Computed properties of In4Al5GaAs8Bi2 (C2)

In4Al5GaAs8Bi2 was derived from In2Al3As4Sb (I-4m2; itself made from AlAs by substitution) by replacing Sb by Bi, then replacing 16.7% of the Al by Ga in an ordered pattern.

How was it computed?
The geometry is from r2SCAN (VASP, 450 eV cutoff) under symmetry constraints. Single-point runs followed with the hybrid HSE06 (VASP). Values from PBEsol (GPAW) follow a separate relaxation.

Computing times, on virtual CPUs of a shared Intel Xeon server
Method | k-points | One run
r2SCAN (VASP) | 3×3×3 | not given
r2SCAN (GPAW) | 3×3×3 | 42 min on 8 CPUs
PBEsol (GPAW) | 3×3×3 | 3.8 min on 8 CPUs
HSEsol (VASP) | 2×2×2 | not given
HSE06 (VASP) | 2×2×2 | not given
One run is the wall time to compute the 20-atom cell from scratch, at fixed geometry with those k-points, plus any analysis of its bands, orbitals and charges, which differs between methods.

Spin-orbit coupling is left out of the properties listed below, though the crystal holds Bi.

Where are the atoms?
Monoclinic, C2 (No. 5), with a = 5.975 Å, b = 29.918 Å, c = 5.974 Å, β = 90.0°
Ga 2b (0, 0.6957, 1/2)
Al 2a (0, 0.1933, 0), 2a (0, 0.8057, 0), 2b (0, 0.3057, 1/2), 2a (0, 0.0000, 0), 2b (0, 0.5000, 1/2)
As 4c (0.250, 0.8502, 0.250), 4c (0.250, 0.4558, 0.250), 4c (0.250, 0.0441, 0.250), 4c (0.249, 0.6496, 0.251)
In 2b (0, 0.9032, 1/2), 2a (0, 0.4031, 0), 2a (0, 0.5968, 0), 2b (0, 0.0969, 1/2)
Bi 4c (0.247, 1/4, 0.247)

What is known of its stability?
At 0 K, the machine-learned potential PET-OMat-S finds no imaginary vibration in a supercell of 80 atoms.

What does the calculation predict?
Property | r2SCAN | HSE06 | PBEsol
Band gap (eV) | 0.45 | 0.71 | 0.03
Formation energy (eV/atom) | −0.367 | n/a | −0.202
Volume per atom (Å³) | 26.70 | n/a | 26.55
Harmonic-mean electron mass (m_e) | 0.047 | n/a | n/a

In r2SCAN the gap is direct in this ordered cell; the valence edge is mainly Bi p and As p. The tight-binding model GFN1-xTB has no result, as it failed a test of convergence.